Crystal record: TiNbAl3Pt3 (Pmm2)

TiNbAl3Pt3 was derived from NbAl3 (I4/mmm) by making a 2 + 2 superlattice of Al and Pt (100) planes, then replacing 50% of the Nb by Ti in an ordered pattern.

Method
We optimised the atoms and lattice with plane-wave r2SCAN, keeping the symmetry. For comparison we relaxed it with the hybrid HSE06, PBEsol and the machine-learned potential PET-OMAD-S.

Computing times, on virtual CPUs of a shared Intel Xeon server
Method | k-points | One run
r2SCAN | 7×4×4 | 4.4 min on 1 CPU
PBEsol | 7×4×4 | 3.2 min on 1 CPU
r2SCAN+D3(BJ) | 7×4×4 | 2.8 min on 1 CPU
HSE06 | 7×4×4 | 2.9 min on 8 CPUs
PET-OMAD-S | n/a | under 1 s on 1 CPU
One run is the wall time to compute the 16-atom cell from scratch, at fixed geometry with those k-points, plus any analysis of its bands, orbitals and charges, which differs between methods.

HSE06 tends to make a metal's bands too wide and its moments too large, so a GGA is often nearer to measurement. The density of states is a broadened average over interpolated bands, and can be 20% or more from the value at the Fermi level itself.

Properties
Property | r2SCAN | HSE06 | PBEsol | PET-OMAD-S
Formation energy (eV/atom) | −0.705 | −0.758 | −0.660 | −0.655
Volume per atom (Å³) | 15.49 | 15.43 | 15.29 | 15.29
Bulk modulus (GPa) | 175 | 174 | 176 | 165
Density of states within 0.4 eV of E_F (states/eV per atom) | 0.59 | 0.44 | 0.65 | n/a
Shear modulus (GPa) | 78 | 79 | 80 | 76
Debye temperature from elasticity (K) | 360 | 360 | 363 | 352

It has no band gap in r2SCAN. It has none in HSE06 either.

Stability
At 0 K, PBEsol finds no imaginary vibration at the zone centre.

Structure
Orthorhombic, Pmm2 (No. 25), with a = 3.919 Å, b = 8.091 Å, c = 7.815 Å
Pt 1b (0, 1/2, 0.010), 1c (1/2, 0, 0.750), 2h (1/2, 0.241, 0.017), 2g (0, 0.258, 0.740)
Al 1b (0, 1/2, 0.503), 1c (1/2, 0, 0.241), 2h (1/2, 0.244, 0.515), 2g (0, 0.250, 0.234)
Ti 1a (0, 0, 0.980), 1d (1/2, 1/2, 0.255)
Nb 1a (0, 0, 0.486), 1d (1/2, 1/2, 0.764)